Trigonal Ti3SO5 from first principles

Ti3SO5 was derived from TiS2 (P-3m1) by replacing 83.3% of the S by O in an ordered pattern.

We optimised the atoms and lattice with plane-wave r2SCAN+D3(BJ) in our DFT code, keeping the symmetry. For comparison we relaxed it with the hybrid HSE06+D3(BJ) (our DFT code) and rVV10 (our DFT code).

Computing times, on virtual CPUs of a shared AMD EPYC server
Method | k-points | One run
r2SCAN+D3(BJ) (our DFT code) | 6×7×7 | 52 s on 1 CPU
r2SCAN+D3(BJ) (VASP) | 6×7×7 | not given
rVV10 (our DFT code) | 6×7×7 | 23 s on 1 CPU
r2SCAN+rVV10 (VASP) | 6×7×7 | not given
HSEsol (our DFT code) | 3×4×4 | 41 s on 1 CPU
HSE06+D3(BJ) (our DFT code) | 4×4×4 | 78 s on 1 CPU
RPA@r2SCAN (VASP) | n/a | not given
PBEsol+DMFT (w2dynamics) | 6×8×8 | not given
One run is the wall time to compute the 9-atom cell from scratch, at fixed geometry with those k-points, plus any analysis of its bands, orbitals and charges, which differs between methods. Semilocal runs correct the energies, forces and stresses of HSE06+D3(BJ) (our DFT code) for a coarse k-mesh, and a single run's time leaves them out. The RPA's time for a cell covers about twenty starts of its program, on the primitive cell and several k-meshes, which count as one run. DMFT's k-points and times are for primitive cells, which can have fewer atoms, and one run covers its bands and all the iterations of its loop.

The formation energy's elemental references include the S8 molecule. HSE06+D3(BJ) (our DFT code): In tests on layered crystals, this functional made a layer's own lattice about 1% too small, and put the layers about 3% too close. The HSE06+D3(BJ) k-mesh is coarse, which can put its gap about 0.05 eV off.

The crystal is trigonal (P31m). Its primitive cell in JSON:
{"lattice_angstrom": [[0.0, 0.0, -5.2252], [4.5545, 2.6296, 0.0], [4.5545, -2.6296, 0.0]], "species": ["O", "O", "O", "O", "O", "S", "Ti", "Ti", "Ti"], "fractional": [[0.8135, 0.3178, 0.6667], [0.8135, 0.6822, 0.9844], [0.8135, 0.0, 0.3489], [0.1598, 0.3333, 0.0], [0.1598, 0.6667, 0.3333], [0.2913, 0.0, 0.6667], [0.9829, 0.0, 0.0109], [0.9829, 0.3442, 0.3225], [0.9829, 0.6558, 0.6667]]}

Band gap (eV): r2SCAN+D3(BJ) gives 2.35, HSE06+D3(BJ) gives 3.35, rVV10 gives 1.93
Formation energy (eV/atom): r2SCAN+D3(BJ) gives −2.886, HSE06+D3(BJ) gives −2.755, rVV10 gives −2.778
Volume per atom (Å³): r2SCAN+D3(BJ) gives 13.91, HSE06+D3(BJ) gives 13.22, rVV10 gives 14.22

In r2SCAN+D3(BJ) the gap is indirect; the valence edge is mainly S p and O p; the conduction edge is mainly Ti d. Dynamical mean-field theory (PBEsol+DMFT in w2dynamics; U = 4.6 eV and J = 0.57 eV on Ti d; a static U of 8 eV on O p and 3 eV on S p) describes the paramagnet at 600 K. Such results depend on U and J, and a gap is typically 0.6 eV off. The paramagnet is an insulator, whose states are 14% Ti d just below the gap and 88% just above. It has a gap of about 2.6 eV and no large unscreened d moment.

At 0 K, r2SCAN+D3(BJ) finds it unstable, with imaginary vibration at the zone centre (down to 28i cm⁻¹), though r2SCAN+D3(BJ) in the program VASP finds no imaginary vibration at the zone centre. The RPA's numerical error is about 5 meV per atom in a crystal with a clear gap and 15 in one without, or at times three times that, so it doesn't resolve smaller differences. In RPA@r2SCAN (VASP), at the r2SCAN+D3(BJ) geometry, this crystal's formation energy from the elements is −2.744 eV/atom.